Trigonal Cd4Sn2S3Te3 from first principles

This crystal was built from Pb4Sn2S3Te3 (P3m1; itself made from PbTe by substitution) by replacing Pb by Cd.

Method
The geometry is from r2SCAN (VASP, 500 eV cutoff) under symmetry constraints. Single-point runs followed with TASK (VASP). Values from PBEsol (VASP) and the machine-learned potential PET-OMAD-S follow a separate relaxation.

Computing times, on virtual CPUs of a shared Intel Xeon server
Method | k-points | One run
r2SCAN (VASP) | 9×9×2 | not given
r2SCAN (GPAW) | 9×9×2 | 3.5 min on 8 CPUs
PBEsol (VASP) | 9×9×2 | not given
r2SCAN+rVV10 (VASP) | 9×9×2 | not given
TASK (VASP) | 9×9×2 | not given
HSEsol (VASP) | 5×5×1 | not given
PET-OMAD-S | n/a | under 1 s on 1 CPU
One run is the wall time to compute the 12-atom cell from scratch, at fixed geometry with those k-points, plus any analysis of its bands, orbitals and charges, which differs between methods.

A machine-learned potential finds that this structure, once disturbed, distorts and gains at least 30 meV per atom. The formation energy's elemental references include the S8 molecule. TASK is a meta-GGA for band gaps, whose exchange depends strongly on the kinetic energy density, with LDA correlation. The density of states is a broadened average over interpolated bands, and can be 20% or more from the value at the Fermi level itself.

Properties
Property | Method and value
Formation energy (eV/atom) | r2SCAN gives −0.436, PBEsol gives −0.353, PET-OMAD-S gives −0.364
Volume per atom (Å³) | r2SCAN gives 25.39, PBEsol gives 24.45, PET-OMAD-S gives 24.30
Bulk modulus (GPa) | PET-OMAD-S gives 59
Density of states within 0.4 eV of E_F (states/eV per atom) | r2SCAN gives 0.16, PBEsol gives 0.20, TASK gives 0.11

It has no band gap in r2SCAN.

Stability
At 0 K, PET-OMAD-S finds no imaginary vibration in a supercell of 48 atoms.

Structure
The crystal is trigonal (P3m1). Its primitive cell in extended XYZ format, in Å:
12
Lattice="4.1526 0 0 -2.0763 3.5962 0 0 0 20.3987" pbc="T T T"
S 0 0 0.016
S 0 2.397 13.464
S 0 0 10.464
Sn 0 2.397 18.678
Sn 0 0 5.213
Te 2.076 1.199 16.747
Te 2.076 1.199 7.171
Te 0 2.397 3.272
Cd 0 0 14.856
Cd 2.076 1.199 11.929
Cd 0 2.397 9.007
Cd 2.076 1.199 1.375